Relaxed structures: Hf2TiNbN4

In Hf2TiNbN4, every Nb atom was replaced by Zr or Ta. Each began in the structure of Hf2TiNbN4, and the atoms and the lattice relaxed within its symmetry.

Hf2TiNbN4 (I-4m2), relaxed in RPBE (VASP):
{"group": "I-4m2", "cell": {"a": 4.484, "c": 8.956}, "sites": [["Hf", "2b", 0, 0, 0.5], ["Hf", "2c", 0, 0.5, 0.25], ["N", "4e", 0, 0, 0.2482], ["N", "4f", 0, 0.5, 0.0044], ["Nb", "2d", 0, 0.5, 0.75], ["Ti", "2a", 0, 0, 0]]}

Hf2TiNbN4 (I-4m2), relaxed in PBE (CP2K):
{"group": "I-4m2", "cell": {"a": 4.448, "c": 8.884}, "sites": [["Hf", "2b", 0, 0, 0.5], ["Hf", "2c", 0, 0.5, 0.25], ["N", "4e", 0, 0, 0.2485], ["N", "4f", 0, 0.5, 0.004], ["Nb", "2d", 0, 0.5, 0.75], ["Ti", "2a", 0, 0, 0]]}

Hf2TiZrN4 (I-4m2), relaxed in RPBE (VASP):
{"group": "I-4m2", "cell": {"a": 4.525, "c": 9.038}, "sites": [["Hf", "2b", 0, 0, 0.5], ["Hf", "2c", 0, 0.5, 0.25], ["N", "4e", 0, 0, 0.2509], ["N", "4f", 0, 0.5, 0.0037], ["Ti", "2a", 0, 0, 0], ["Zr", "2d", 0, 0.5, 0.75]]}

Hf2TiZrN4 (I-4m2), relaxed in PBE (CP2K):
{"group": "I-4m2", "cell": {"a": 4.497, "c": 8.982}, "sites": [["Hf", "2b", 0, 0, 0.5], ["Hf", "2c", 0, 0.5, 0.25], ["N", "4e", 0, 0, 0.2513], ["N", "4f", 0, 0.5, 0.0047], ["Ti", "2a", 0, 0, 0], ["Zr", "2d", 0, 0.5, 0.75]]}

Hf2TiTaN4 (I-4m2), relaxed in RPBE (VASP):
{"group": "I-4m2", "cell": {"a": 4.472, "c": 8.928}, "sites": [["Hf", "2b", 0, 0, 0.5], ["Hf", "2c", 0, 0.5, 0.25], ["N", "4e", 0, 0, 0.2479], ["N", "4f", 0, 0.5, 0.0002], ["Ta", "2d", 0, 0.5, 0.75], ["Ti", "2a", 0, 0, 0]]}

Hf2TiZrN4 (I-4m2), held on the lattice of Hf2TiNbN4, relaxed in PBEsol (our DFT code):
{"group": "I-4m2", "cell": {"a": 4.413, "c": 8.805}, "sites": [["Hf", "2b", 0, 0, 0.5], ["Hf", "2c", 0, 0.5, 0.25], ["N", "4e", 0, 0, 0.2478], ["N", "4f", 0, 0.5, 0.0025], ["Ti", "2a", 0, 0, 0], ["Zr", "2d", 0, 0.5, 0.75]]}

Hf2TiZrN4 (I-4m2), held on the lattice of Hf2TiNbN4, relaxed in RPBE (VASP):
{"group": "I-4m2", "cell": {"a": 4.484, "c": 8.956}, "sites": [["Hf", "2b", 0, 0, 0.5], ["Hf", "2c", 0, 0.5, 0.25], ["N", "4e", 0, 0, 0.2501], ["N", "4f", 0, 0.5, 0.0034], ["Ti", "2a", 0, 0, 0], ["Zr", "2d", 0, 0.5, 0.75]]}
